Relaxed structures: SnSiO4

Shear strain was applied to SnSiO4 between [001] and [010]. The strain is the decrease of the right angle between them, in hundredths of a radian. Indices refer to the conventional cell of the ordered crystal (P21). Only the atoms relaxed in the strained cells.

SnSiO4 (P21), +0.75% shear strain between [001] and [010], relaxed in PBEsol (GPAW):
12
Lattice="-2.5488 -0.0096 -4.5908 0.0332 8.8764 0 5.2916 0.0199 -0.001" pbc="T T T"
O -0.038 0.546 -4.165
Si -0.273 5.012 -3.461
O -1.865 4.613 -3.435
O 0.033 6.472 -2.821
O 0.523 3.886 -2.556
Sn 0.416 8.34 -2.62
O 2.271 8.356 -2.063
Sn 2.371 3.92 -1.974
O 2.775 2.061 -1.747
O 4.621 0.168 -1.145
Si 3.032 0.583 -1.13
O 2.773 5.017 -0.435
